Relaxed structures: FePtNi

The amount of Cu in FePtNi was varied, by putting it in place of one Pt atom in cells of 27 and 12 atoms. In each cell the atoms and the lattice relaxed.

Cu substituting for Pt in FePtNi (P3m1), 11.1% Cu, spin-polarized, relaxed in PBEsol (VASP):
{"group": "R3m", "cell": {"a": 7.872, "c": 18.746}, "sites": [["Cu", "3a", 0, 0, 0.7796], ["Fe", "9b", 0.2201, 0.11, 0.6629], ["Fe", "9b", 0.2215, 0.4431, 0.9955], ["Fe", "9b", 0.2222, 0.4444, 0.6625], ["Ni", "9b", 0.1099, 0.555, 0.2266], ["Ni", "9b", 0.1103, 0.2206, 0.893], ["Ni", "9b", 0.1105, 0.5553, 0.8936], ["Pt", "3a", 0, 0, 0.1111], ["Pt", "3a", 0, 0, 0.444], ["Pt", "18c", 0.0032, 0.3364, 0.4439]]}

Cu substituting for Pt in FePtNi (P3m1), 25% Cu, spin-polarized, relaxed in PBEsol (VASP):
{"group": "P3m1", "cell": {"a": 5.205, "c": 6.238}, "sites": [["Cu", "1a", 0, 0, 0.3267], ["Fe", "1b", "1/3", "2/3", 0.6785], ["Fe", "3d", 0.3282, 0.1641, 0.6784], ["Ni", "1c", "2/3", "1/3", 0.9877], ["Ni", "3d", 0.1661, 0.3322, 0.9884], ["Pt", "3d", 0.5002, 0.0003, 0.3355]]}
